Crystal record: SnGe3P2Cl2 (Pm)

This crystal was modelled from Ge2PCl (Pmn21; itself made from GeS by substitution) by replacing 25% of the Ge by Sn in an ordered pattern.

How was it computed?
We optimised the atoms and lattice with plane-wave rev-vdW-DF2 in VASP, keeping the symmetry. We then ran G0W0@PBE (VASP) on the result.

Computing times, on virtual CPUs of a shared server
Method | k-points | One run
rev-vdW-DF2 (VASP) | 7×3×6 | not given
GLLB-SC (GPAW) | 7×3×6 | 1.9 min on 2 CPUs
B3LYP (PySCF) | 4×1×3 | not given
G0W0@PBE (VASP) | 3×1×3 | not given
One run is the wall time to compute the 8-atom cell from scratch, at fixed geometry with those k-points, plus any analysis of its bands, orbitals and charges, which differs between methods.

The G0W0@PBE k-mesh misses a band edge, which was reached by a step of 0.08 eV along the rev-vdW-DF2 bands. The formation energy's elemental references include orthorhombic P. In rev-vdW-DF2, the conduction edge lies off the points of symmetry and was only roughly located, which at times puts the electron mass 10% or more off.

Where are the atoms?
{"space_group": "Pm (No. 6)", "abc_angstrom": [4.556, 3.756, 10.707], "angles": [90, 91.19, 90], "sites": [["P", "1b", 0.5177, 0.5, 0.6054], ["P", "1a", 0.0035, 0, 0.4058], ["Cl", "1a", 0.4863, 0, 0.8884], ["Cl", "1b", 0.9921, 0.5, 0.1008], ["Sn", "1a", 0.6311, 0, 0.2014], ["Ge", "1b", 0.3362, 0.5, 0.3934], ["Ge", "1b", 0.1795, 0.5, 0.7846], ["Ge", "1a", 0.8536, 0, 0.6201]]}

What does the calculation predict?
Method | Band gap (eV) | Formation energy (eV/atom) | Volume per atom (Å³) | Harmonic-mean electron mass (m_e)
rev-vdW-DF2 | 0.84 | −0.388 | 22.90 | 0.284
G0W0@PBE | 1.16 | n/a | n/a | n/a

In rev-vdW-DF2 the gap is indirect; the valence edge is mainly P p and Ge p; the conduction edge is mainly Ge p and Sn p. The hybrid B3LYP in the program PySCF disagrees on the band gap, giving 1.89 eV. LDA in the program GPAW disagrees on the volume per atom, giving 21.25 Å³.

What is known of its stability?
Its rev-vdW-DF2 energy of mixing from Ge2PCl and Sn2PCl in the Pmn21 structure is −23 meV/atom.